Relaxed structures: HfTi3Si4

The amount of Nb in HfTi3Si4 was varied, by putting it in place of one Ti atom (site 3 of 3) in cells of 32 and 16 atoms. In each cell the atoms and the lattice relaxed.

Nb substituting for Ti (site 3 of 3) in HfTi3Si4 (Pm), 8.33% Nb, relaxed in PBEsol (VASP):
32
Lattice="-5.0112 0 -6.5455 5.0733 0 -6.5928 5.0422 -7.3074 -0.0236" pbc="T T T"
Ti 0.703 -1.815 -11.984
Ti 3.216 -3.659 -11.02
Si 0.801 -3.651 -10.176
Si 0.805 -0.009 -10.152
Si 4.353 -5.481 -9.644
Si -0.691 -1.828 -9.639
Ti 1.918 -5.481 -8.706
Ti 6.97 -5.481 -8.734
Ti 1.925 -1.828 -8.708
Hf -0.617 -3.655 -7.723
Hf 4.425 -3.648 -7.745
Hf -0.617 -0.005 -7.721
Si 1.846 -3.64 -6.855
Si 6.871 -3.648 -6.861
Si -3.196 -0.014 -6.832
Si 1.828 -0.006 -6.838
Si 8.274 -5.481 -6.257
Si 3.261 -5.481 -6.231
Si -1.783 -1.832 -6.194
Si 3.259 -1.822 -6.218
Nb 0.665 -5.481 -5.42
Ti 5.709 -5.481 -5.438
Ti 0.671 -1.839 -5.415
Ti 8.228 -7.302 -4.475
Ti 3.183 -3.654 -4.454
Ti -1.859 0.001 -4.431
Si 0.774 -3.645 -3.583
Si 0.77 -0.002 -3.607
Si 4.325 -5.481 -3.095
Si -0.722 -1.825 -3.07
Ti 1.894 -1.826 -2.139
Hf 4.394 -7.306 -1.177

Nb substituting for Ti (site 3 of 3) in HfTi3Si4 (Pm), 16.7% Nb, relaxed in PBEsol (VASP):
16
Lattice="-5.0447 3.6604 0.0236 5.0447 3.6604 -0.0236 0.031 3.6604 -6.5682" pbc="T T T"
Si -1.804 5.491 -6.199
Si -1.783 9.151 -6.206
Nb 0.667 5.491 -5.416
Ti 0.668 9.151 -5.413
Ti 3.187 7.321 -4.454
Ti -1.858 7.321 -4.431
Si 0.773 3.647 -3.586
Si 0.773 7.334 -3.586
Si -0.719 5.491 -3.057
Si 4.318 5.491 -3.094
Ti -3.152 5.491 -2.108
Ti 1.894 5.491 -2.145
Hf -0.648 3.657 -1.152
Hf -0.648 7.325 -1.152
Si -3.232 3.649 -0.261
Si 1.813 3.672 -0.285
